Crystal record: LiMnOF3 (P21)

The starting structure is that of LiVOF3 (P21), with V replaced by Mn.

VASP relaxed the atoms and the lattice in PBE+U, with PBE PAW potentials (Li_sv, O, F, Mn_pv), a 520 eV cutoff, Gaussian smearing of 0.05 eV, U = 3.9 eV on Mn d and 5×5×4 k-points along the computed cell's own vectors. r2SCAN was run once at that geometry, with no U, from the same starting spins. The spins are collinear and spin–orbit coupling is left out, so no moment has an orbital part. An atom's moment is the part within a sphere round it, so the atoms' moments needn't add up to the cell's. In a test, such moments on V to Ni lay typically 0.2 to 0.4 μB from measured ordered moments. In a test, a search of spin orders like the one below ended with antiparallel spins for three in four known antiferromagnets, and with parallel ones for seven in eight ferromagnets.

Computing times, on virtual CPUs of a shared Intel Xeon server
Method | k-points | Work | Runs | Total CPU time
PBE+U (VASP) | 5×5×4 | 1 cell of 12 atoms, relaxed | 8 | 1.9 h
r2SCAN (VASP) | 5×5×4 | 1 cell of 12 atoms, fixed geometry | 1 | 31 min
A total includes any relaxation, mostly from another method's geometry, and further runs for band edges, spin states, other properties or references, whose cells and meshes can differ.

The PBE+U formation energy is against the pure elements, each relaxed by the same method but with no U on Mn. It includes the fitted corrections of Wang et al. (2021) that the Materials Project uses: −0.687 eV for each O, −0.462 eV for each F and −1.668 eV for each Mn. In a test on known compounds, such values lay typically 0.05 eV per atom from measured enthalpies, and over 0.18 in one case of ten. It doesn't show whether the crystal is stable against other compounds.

Property | Method and value
Net spin moment of the 12-atom cell | PBE+U gives 6.00 μB, r2SCAN gives 6.00 μB
Formation energy | PBE+U gives −2.556 eV/atom
Volume | PBE+U gives 11.45 Å³ per atom

In PBE+U the state given has parallel spins, and a gap at the computed k-points. Its spins started with sizes of 5 μB on Mn. The crystal was first relaxed from a start with parallel spins, and two other patterns of signs were then tried at that geometry. The first state is the one given. The nearest other had antiparallel spins that cancel, and lay within 1 meV per atom of Mn of it, above or below. So small a difference leaves the true order open. The relaxation kept the symmetry of the atoms and their starting spins. Any distortions of under 0.02 Å were then averaged out.

The crystal is monoclinic (P21). Its 12-atom cell in POSCAR format:
LiMnOF3
1.0
5.2029 0 0.0283
0 4.9179 0
-2.5325 0 5.354
Li O F Mn
2 2 6 2
Direct
0.2797 0.2663 0.5344
0.7203 0.7663 0.4656
0.4878 0.833 0.0976
0.5122 0.333 0.9024
0.0778 0.6114 0.6627
0.9781 0.7086 0.0696
0.5558 0.9268 0.6646
0.4442 0.4268 0.3354
0.0219 0.2086 0.9304
0.9222 0.1114 0.3373
0.7272 0.0226 0.002
0.2728 0.5226 0.998

Spin moments in μB, in the same order of atoms:
PBE+U: 0.00 0.00 −0.15 −0.15 −0.01 0.00 −0.01 −0.01 0.00 −0.01 3.13 3.13
r2SCAN: 0.00 0.00 −0.02 −0.02 0.02 0.03 0.01 0.01 0.03 0.02 2.90 2.90